Relaxed structures: Sn4S7Te

One point defect at a time was put into Sn4S7Te: Sn-on-S antisite (site 4 of 7); S-on-Sn antisite (site 1 of 4); Sn vacancy (site 4 of 4). The perfect cell has 24 atoms. Its lattice was held, and the atoms relaxed.

Sn4S7Te (Pm), relaxed in rVV10:
{"group": "Pm", "cell": {"a": 6.611, "b": 3.755, "c": 12.049, "beta": 90.03}, "sites": [["S", "1a", 0.0012, 0, 0.0034], ["S", "1a", 0.3353, 0, 0.2367], ["S", "1a", 0.6668, 0, 0.7571], ["S", "1b", 0.1728, 0.5, 0.7589], ["S", "1b", 0.4895, 0.5, 0.4862], ["S", "1b", 0.5064, 0.5, 0.0047], ["S", "1b", 0.8279, 0.5, 0.2414], ["Sn", "1a", 0.3371, 0, 0.8834], ["Sn", "1a", 0.6606, 0, 0.3667], ["Sn", "1b", 0.1703, 0.5, 0.3569], ["Sn", "1b", 0.8363, 0.5, 0.8798], ["Te", "1a", 0.9959, 0, 0.5247]]}

A neutral Sn-on-S antisite (site 4 of 7) in Sn4S7Te (Pm), 24-atom cell, relaxed in r2SCAN+D3(BJ):
24
Lattice="0 -7.4411 0 6.4231 -3.7206 -0.0038 -0.0081 3.7206 12.2078" pbc="T T T"
S 3.221 -5.585 0.046
S 0.033 -3.721 0.03
S 6.416 -3.721 0.025
S 3.221 -1.856 0.046
Sn 4.317 -7.441 1.513
Sn 1.066 -5.575 1.499
Sn 4.299 -3.721 1.547
Sn 1.066 -1.867 1.499
S 2.13 -7.441 2.936
S 5.359 -9.284 2.951
S 5.359 -5.598 2.951
S 2.159 -3.721 2.955
Te 0.179 -3.721 5.837
Te 6.023 -3.721 5.821
S 3.322 -5.611 6.109
S 3.322 -1.83 6.109
Sn 1.964 0 7.082
Sn 2.33 -3.721 7.655
Sn 5.292 -5.712 7.878
Sn 5.292 -1.73 7.878
S 1.482 -1.643 9.065
S 1.482 1.643 9.065
S 4.261 -3.721 9.263
Sn 3.41 0 10.065

A neutral Sn-on-S antisite (site 4 of 7) in Sn4S7Te (Pm), 24-atom cell, relaxed in rVV10:
24
Lattice="0 -7.5101 0 6.6112 -3.755 -0.0014 -0.0039 3.755 12.0491" pbc="T T T"
S 3.27 -5.642 0.006
S 3.27 -1.868 0.006
Sn 4.438 -7.51 1.504
Sn 1.062 -5.627 1.487
Sn 1.062 -1.883 1.487
Sn 4.394 -3.755 1.581
S 2.183 -7.51 2.948
S 5.499 -9.35 2.991
S 5.499 -5.67 2.991
S 2.195 -3.755 3.004
Te 0.212 -3.755 5.635
Te 6.243 -3.755 5.652
S 3.498 -5.66 5.973
S 3.498 -1.85 5.973
Sn 2.065 0 6.91
Sn 2.434 -3.755 7.517
Sn 5.501 -5.766 7.845
Sn 5.501 -1.744 7.845
S 1.528 -1.665 8.955
S 1.528 1.665 8.955
S 4.386 -3.755 9.211
Sn 3.465 0 10.002
S 0.008 0 12.017
S 6.553 0 12.028

A neutral S-on-Sn antisite (site 1 of 4) in Sn4S7Te (Pm), 24-atom cell, relaxed in r2SCAN+D3(BJ):
24
Lattice="0 -7.4411 0 6.4231 -3.7206 -0.0038 -0.0081 3.7206 12.2078" pbc="T T T"
S 3.311 -9.3 0.044
S 3.311 -5.583 0.044
S 0.143 -7.441 0.055
S 0.093 -3.721 0.076
Sn 4.382 -7.441 1.494
Sn 1.184 -5.582 1.513
Sn 4.387 -3.721 1.457
Sn 1.184 -1.859 1.513
S 5.45 -9.328 2.936
S 5.45 -5.555 2.936
S 2.259 -3.721 2.945
S 2.269 -7.441 2.96
Te 6.295 -7.441 5.88
Te 0.063 0 6.036
S 3.23 -5.625 6.14
S 3.23 -1.816 6.14
Sn 2.241 -3.721 7.29
Sn 5.081 -5.652 7.794
Sn 5.081 -1.789 7.794
S 1.635 0 8.032
S 3.962 -3.721 9.128
S 0.918 -1.64 9.116
S 0.918 1.64 9.116
S 4.508 0 9.39

A neutral S-on-Sn antisite (site 1 of 4) in Sn4S7Te (Pm), 24-atom cell, relaxed in rVV10:
24
Lattice="0 -7.5101 0 6.6112 -3.755 -0.0014 -0.0039 3.755 12.0491" pbc="T T T"
S 0.16 -7.51 0.001
S 0.086 -3.755 0.033
Sn 4.509 -3.755 1.432
Sn 4.501 -7.51 1.471
Sn 1.216 -5.634 1.504
Sn 1.216 -1.876 1.504
S 5.605 -9.425 2.965
S 2.344 -7.51 2.985
S 5.605 -5.595 2.965
S 2.322 -3.755 2.969
Te 6.497 -7.51 5.687
Te 0.135 0 5.807
S 3.311 -5.687 6.03
S 3.311 -1.823 6.03
Sn 2.283 -3.755 7.229
Sn 5.215 -5.699 7.702
Sn 5.215 -1.811 7.702
S 1.706 0 7.943
S 0.961 -1.663 9.044
S 0.961 1.663 9.044
S 4.126 -3.755 9.081
S 4.609 0 9.324
S 3.392 -5.632 12.036
S 3.392 -1.878 12.036

A neutral Sn vacancy (site 4 of 4) in Sn4S7Te (Pm), 24-atom cell, relaxed in r2SCAN+D3(BJ):
23
Lattice="0 -7.4411 0 6.4231 -3.7206 -0.0038 -0.0081 3.7206 12.2078" pbc="T T T"
S 3.138 -9.173 0.149
S 3.138 -5.709 0.149
S 6.32 -3.721 0.071
S 6.188 -7.441 0.17
Sn 1.008 -5.478 1.33
Sn 4.041 -3.721 1.253
Sn 1.008 -1.963 1.33
S 2.059 -3.721 2.932
S 5.264 -9.385 2.985
S 5.264 -5.497 2.985
S 1.871 -7.441 3.13
Te 6.206 -3.721 4.277
Te 0.188 -3.721 6.015
S 3.677 -5.416 6.394
S 3.677 -2.025 6.394
Sn 2.115 0 7.418
Sn 2.355 -3.721 7.834
Sn 5.398 -5.73 8.144
Sn 5.398 -1.711 8.144
S 1.171 -1.892 9.271
S 1.171 1.892 9.271
S 4.442 -3.721 9.402
S 4.072 0 9.353

A neutral Sn vacancy (site 4 of 4) in Sn4S7Te (Pm), 24-atom cell, relaxed in rVV10:
23
Lattice="0 -7.5101 0 6.6112 -3.755 -0.0014 -0.0039 3.755 12.0491" pbc="T T T"
S 3.213 -9.235 0.082
S 6.365 -7.51 0.119
S 3.213 -5.785 0.082
Sn 4.163 -3.755 1.208
Sn 1.038 -5.538 1.297
Sn 1.038 -1.972 1.297
S 2.125 -3.755 2.923
S 5.403 -9.454 2.966
S 5.403 -5.566 2.966
S 1.888 -7.51 3.155
Te 6.344 -3.755 4.308
Te 0.219 -3.755 5.859
S 3.829 -5.465 6.265
S 3.829 -2.045 6.265
Sn 2.22 0 7.277
Sn 2.428 -3.755 7.727
Sn 5.564 -5.775 8.082
Sn 5.564 -1.735 8.082
S 1.215 -1.88 9.197
S 1.215 1.88 9.197
S 4.206 0 9.306
S 4.548 -3.755 9.363
S 6.495 0 12.045
